Relaxed structures: In2SeS

The amount of Si in strained In2SeS was varied, by putting it in place of one In atom (next to 1 In and 3 Se) in cells of 32 and 8 atoms. In each cell the atoms and the lattice normal to the strained plane relaxed.

Si substituting for In (next to 1 In and 3 Se) in In2SeS (P-6m2), under +0.8% of biaxial strain in the (0001) plane, 6.25% Si, spin-polarized, relaxed in PBE+D3(BJ) (GPAW):
{"group": "P3m1", "cell": {"a": 7.952, "c": 16.201}, "sites": [["In", "1a", 0, 0, 0.4283], ["In", "1b", "1/3", "2/3", 0.0856], ["In", "1b", "1/3", "2/3", 0.9122], ["In", "3d", 0.0065, 0.5032, 0.4129], ["In", "3d", 0.0107, 0.5053, 0.5836], ["In", "3d", 0.3336, 0.1668, 0.0864], ["In", "3d", 0.3342, 0.1671, 0.9141], ["S", "1a", 0, 0, 0.1552], ["S", "1a", 0, 0, 0.8455], ["S", "3d", 0.5001, 0.0001, 0.1556], ["S", "3d", 0.501, 0.002, 0.8433], ["Se", "1b", "1/3", "2/3", 0.3281], ["Se", "1b", "1/3", "2/3", 0.6717], ["Se", "3d", 0.3077, 0.1538, 0.658], ["Se", "3d", 0.3237, 0.1618, 0.3396], ["Si", "1a", 0, 0, 0.5929]]}

Si substituting for In (next to 1 In and 3 Se) in In2SeS (P-6m2), under +0.8% of biaxial strain in the (0001) plane, 25% Si, spin-polarized, relaxed in PBE+D3(BJ) (GPAW):
8
Lattice="3.9761 0 0 -1.9881 3.4434 0 0 0 15.7277" pbc="T T T"
In 0 0 1.352
S 0 2.296 2.472
Se 0 0 5.421
In 0 2.296 6.725
Si 0 2.296 9.328
Se 0 0 10.174
S 0 2.296 13.155
In 0 0 14.284
